Relaxed structures: Ag3Sn

In Ag3Sn, a fraction x of the Sn atoms was replaced by Sb. Every composition used one cell of 8 atoms with 2 of these sites, and the atoms and the lattice relaxed.

Ag6SnSb (P-6m2), relaxed in PBEsol (VASP) (doubtful: the k-mesh, or the interpolation on it, may be too coarse):
{"group": "P-6m2", "cell": {"a": 5.984, "c": 4.745}, "sites": [["Ag", "3j", 0.3438, 0.1719, 0], ["Ag", "3k", 0.5031, 0.0061, 0.5], ["Sb", "1b", 0, 0, 0.5], ["Sn", "1c", "1/3", "2/3", 0]]}

Ag6SnSb (P-6m2), relaxed in r2SCAN+rVV10 (VASP) (doubtful: the k-mesh, or the interpolation on it, may be too coarse):
{"group": "P-6m2", "cell": {"a": 6.052, "c": 4.748}, "sites": [["Ag", "3j", 0.3453, 0.1726, 0], ["Ag", "3k", 0.5027, 0.0054, 0.5], ["Sb", "1b", 0, 0, 0.5], ["Sn", "1c", "1/3", "2/3", 0]]}

Ag6SnSb (P-6m2), relaxed in r2SCAN-L (VASP) (doubtful: the k-mesh, or the interpolation on it, may be too coarse):
{"group": "P-6m2", "cell": {"a": 6.141, "c": 4.798}, "sites": [["Ag", "3j", 0.3466, 0.1733, 0], ["Ag", "3k", 0.5028, 0.0057, 0.5], ["Sb", "1b", 0, 0, 0.5], ["Sn", "1c", "1/3", "2/3", 0]]}

Ag3Sb (P63/mmc), relaxed in r2SCAN (VASP) (doubtful: the k-mesh, or the interpolation on it, may be too coarse):
{"group": "P6_3/mmc", "cell": {"a": 6.073, "c": 4.861}, "sites": [["Ag", "6h", 0.1612, 0.3224, 0.25], ["Sb", "2d", "1/3", "2/3", 0.75]]}

Ag3Sb (P63/mmc), relaxed in PBEsol (VASP) (doubtful: the k-mesh, or the interpolation on it, may be too coarse):
{"group": "P6_3/mmc", "cell": {"a": 5.978, "c": 4.813}, "sites": [["Ag", "6h", 0.1617, 0.3234, 0.25], ["Sb", "2d", "1/3", "2/3", 0.75]]}

Ag3Sb (P63/mmc), relaxed in r2SCAN+rVV10 (VASP) (doubtful: the k-mesh, or the interpolation on it, may be too coarse):
{"group": "P6_3/mmc", "cell": {"a": 6.038, "c": 4.84}, "sites": [["Ag", "6h", 0.1614, 0.3227, 0.25], ["Sb", "2d", "1/3", "2/3", 0.75]]}

Ag3Sb (P63/mmc), relaxed in r2SCAN-L (VASP) (doubtful: the k-mesh, or the interpolation on it, may be too coarse):
{"group": "P6_3/mmc", "cell": {"a": 6.118, "c": 4.893}, "sites": [["Ag", "6h", 0.1612, 0.3224, 0.25], ["Sb", "2d", "1/3", "2/3", 0.75]]}
